Relaxed structures: Au4In3Sn

A uniaxial stress strained Au4In3Sn along [001]. Positive strain is tensile. Indices refer to the conventional cell of the ordered crystal (Pmm2). The atoms and the rest of the lattice relaxed, so that the only stress is the imposed one.

Au4In3Sn (Pmm2), relaxed in r2SCAN+rVV10 (VASP):
{"group": "Pmm2", "cell": {"a": 3.726, "b": 4.252, "c": 10.6}, "sites": [["Au", "1a", 0, 0, 0.4064], ["Au", "1b", 0, 0.5, 0.5934], ["Au", "1c", 0.5, 0, 0.9093], ["Au", "1d", 0.5, 0.5, 0.0921], ["In", "1a", 0, 0, 0.141], ["In", "1b", 0, 0.5, 0.8559], ["In", "1c", 0.5, 0, 0.6468], ["Sn", "1d", 0.5, 0.5, 0.3551]]}

Au4In3Sn (Pmm2), -1.2% uniaxial strain along [001], relaxed in PBE (VASP):
{"group": "Pmm2", "cell": {"a": 3.822, "b": 4.35, "c": 10.61}, "sites": [["Au", "1a", 0, 0, 0.4077], ["Au", "1b", 0, 0.5, 0.5923], ["Au", "1c", 0.5, 0, 0.9098], ["Au", "1d", 0.5, 0.5, 0.091], ["In", "1a", 0, 0, 0.1405], ["In", "1b", 0, 0.5, 0.8572], ["In", "1c", 0.5, 0, 0.6445], ["Sn", "1d", 0.5, 0.5, 0.3571]]}

Au4In3Sn (Pmm2), -1.2% uniaxial strain along [001], relaxed in r2SCAN+rVV10 (VASP):
{"group": "Pmm2", "cell": {"a": 3.727, "b": 4.29, "c": 10.473}, "sites": [["Au", "1a", 0, 0, 0.4069], ["Au", "1b", 0, 0.5, 0.593], ["Au", "1c", 0.5, 0, 0.9098], ["Au", "1d", 0.5, 0.5, 0.0912], ["In", "1a", 0, 0, 0.1403], ["In", "1b", 0, 0.5, 0.8569], ["In", "1c", 0.5, 0, 0.6459], ["Sn", "1d", 0.5, 0.5, 0.3559]]}

Au4In3Sn (Pmm2), -2.4% uniaxial strain along [001], relaxed in PBE (VASP):
{"group": "Pmm2", "cell": {"a": 3.833, "b": 4.386, "c": 10.481}, "sites": [["Au", "1a", 0, 0, 0.408], ["Au", "1b", 0, 0.5, 0.592], ["Au", "1c", 0.5, 0, 0.9102], ["Au", "1d", 0.5, 0.5, 0.0901], ["In", "1a", 0, 0, 0.1398], ["In", "1b", 0, 0.5, 0.8583], ["In", "1c", 0.5, 0, 0.6435], ["Sn", "1d", 0.5, 0.5, 0.358]]}

Au4In3Sn (Pmm2), -2.4% uniaxial strain along [001], relaxed in r2SCAN+rVV10 (VASP):
{"group": "Pmm2", "cell": {"a": 3.751, "b": 4.314, "c": 10.346}, "sites": [["Au", "1a", 0, 0, 0.407], ["Au", "1b", 0, 0.5, 0.593], ["Au", "1c", 0.5, 0, 0.9099], ["Au", "1d", 0.5, 0.5, 0.0908], ["In", "1a", 0, 0, 0.1394], ["In", "1b", 0, 0.5, 0.8583], ["In", "1c", 0.5, 0, 0.6444], ["Sn", "1d", 0.5, 0.5, 0.3571]]}

Au4In3Sn (Pmm2), -3.6% uniaxial strain along [001], relaxed in PBE (VASP) (doubtful):
{"group": "Pmm2", "cell": {"a": 3.846, "b": 4.42, "c": 10.352}, "sites": [["Au", "1a", 0, 0, 0.4083], ["Au", "1b", 0, 0.5, 0.5915], ["Au", "1c", 0.5, 0, 0.9108], ["Au", "1d", 0.5, 0.5, 0.0894], ["In", "1a", 0, 0, 0.1391], ["In", "1b", 0, 0.5, 0.8593], ["In", "1c", 0.5, 0, 0.6425], ["Sn", "1d", 0.5, 0.5, 0.359]]}

Au4In3Sn (Pmm2), -3.6% uniaxial strain along [001], relaxed in r2SCAN+rVV10 (VASP):
{"group": "Pmm2", "cell": {"a": 3.767, "b": 4.341, "c": 10.219}, "sites": [["Au", "1a", 0, 0, 0.4071], ["Au", "1b", 0, 0.5, 0.5925], ["Au", "1c", 0.5, 0, 0.9103], ["Au", "1d", 0.5, 0.5, 0.0906], ["In", "1a", 0, 0, 0.1384], ["In", "1b", 0, 0.5, 0.8594], ["In", "1c", 0.5, 0, 0.6432], ["Sn", "1d", 0.5, 0.5, 0.3586]]}

Au4In3Sn (Pmm2), -3.6% uniaxial strain along [001], other dimensions held, relaxed in PBE (VASP):
{"group": "Pmm2", "cell": {"a": 3.812, "b": 4.317, "c": 10.352}, "sites": [["Au", "1a", 0, 0, 0.4076], ["Au", "1b", 0, 0.5, 0.5925], ["Au", "1c", 0.5, 0, 0.9097], ["Au", "1d", 0.5, 0.5, 0.0906], ["In", "1a", 0, 0, 0.1395], ["In", "1b", 0, 0.5, 0.8588], ["In", "1c", 0.5, 0, 0.6431], ["Sn", "1d", 0.5, 0.5, 0.3582]]}

Au4In3Sn (Pmm2), -3.6% uniaxial strain along [001], other dimensions held, relaxed in r2SCAN+rVV10 (VASP):
{"group": "Pmm2", "cell": {"a": 3.726, "b": 4.251, "c": 10.219}, "sites": [["Au", "1a", 0, 0, 0.4067], ["Au", "1b", 0, 0.5, 0.593], ["Au", "1c", 0.5, 0, 0.9096], ["Au", "1d", 0.5, 0.5, 0.0914], ["In", "1a", 0, 0, 0.1392], ["In", "1b", 0, 0.5, 0.8585], ["In", "1c", 0.5, 0, 0.6441], ["Sn", "1d", 0.5, 0.5, 0.3576]]}
